BaCuCrF7 (C2)

The starting structure is that of BaCuFeF7 (C2), with Fe replaced by Cr.

Method
VASP relaxed the atoms and the lattice in PBE+U, with PBE PAW potentials (F, Cr_pv, Cu, Ba_sv_GW), a 520 eV cutoff, Gaussian smearing of 0.05 eV, U = 3.7 eV on Cr d and 3×3×5 k-points along the computed cell's own vectors. r2SCAN was run once at that geometry, with no U, from the same starting spins. Its potential for Cr has the 3p shell in the core. The spins are collinear and spin–orbit coupling is left out, so no moment has an orbital part. An atom's moment is the part within a sphere round it, so the atoms' moments needn't add up to the cell's. In a test, such moments on V to Ni lay typically 0.2 to 0.4 μB from measured ordered moments. In a test, a search of spin orders like the one below ended with antiparallel spins for three in four known antiferromagnets, and with parallel ones for seven in eight ferromagnets.

Computing times, on virtual CPUs of a shared Intel Xeon server
Method | k-points | Work | Runs | Total CPU time
PBE+U (VASP) | 3×3×5 | 1 cell of 20 atoms, relaxed | 12 | 5.1 h
r2SCAN (VASP) | 3×3×5 | 1 cell of 20 atoms, fixed geometry | 1 | 4.8 h
A total includes any relaxation, mostly from another method's geometry, and further runs for band edges, spin states, other properties or references, whose cells and meshes can differ.

The PBE+U formation energy is against the pure elements, each relaxed by the same method but with no U on Cr. It includes the fitted corrections of Wang et al. (2021) that the Materials Project uses: −0.462 eV for each F and −1.999 eV for each Cr. In a test on known compounds, such values lay typically 0.05 eV per atom from measured enthalpies, and over 0.18 in one case of ten. It doesn't show whether the crystal is stable against other compounds.

Results
Net spin moment of the 20-atom cell: PBE+U gives 4.00 μB, r2SCAN gives 4.00 μB
Formation energy: PBE+U gives −3.057 eV/atom
Volume: PBE+U gives 13.79 Å³ per atom

In PBE+U the state given has antiparallel spins that don't cancel, and a gap at the computed k-points. Its spins started with sizes of 4 μB on Cr and 1 μB on Cu. The crystal was first relaxed from a start with parallel spins, and two other patterns of signs were then tried at that geometry. The lower lay 15 meV per atom of Cr or Cu below the first state, so it was relaxed in its turn and is the one given. The first had parallel spins, with a net moment of 8.00 μB for this cell. An order that wasn't tried may lie lower. The relaxation kept the symmetry of the atoms and their starting spins. Any distortions of under 0.02 Å were then averaged out.

Structure
The crystal is monoclinic, C2 (No. 5), with a = 10.772 Å, b = 9.987 Å, c = 5.817 Å, β = 118.2°. These and the sites are of the conventional cell, and the computed one has 20 atoms.

Element | Site | Position | Spin moment in PBE+U (μB) | Spin moment in r2SCAN (μB)
F | 4c | 0.1328, 0.4603, 0.2680 | −0.09 | −0.08
F | 4c | 0.3751, 0.0446, 0.2308 | 0.00 | 0.01
F | 4c | 0.2459, 0.2082, 0.4530 | −0.04 | −0.02
F | 4c | 0.2431, 0.2711, 0.0004 | −0.01 | 0.00
F | 4c | 0.1216, 0.0512, 0.7645 | −0.04 | −0.03
F | 4c | 0.1349, 0.9465, 0.2285 | −0.01 | 0.00
F | 2b | 0, 0.8152, 1/2 | −0.11 | −0.09
F | 2a | 0, 0.1917, 0 | 0.00 | 0.01
Cr | 4c | 0.1894, 0.1106, 0.1232 | 2.90 | 2.86
Cu | 4c | 0.3160, 0.3980, 0.3764 | −0.71 | −0.77
Ba | 2b | 0, 0.3246, 1/2 | 0.00 | 0.00
Ba | 2a | 0, 0.6875, 0 | 0.00 | 0.00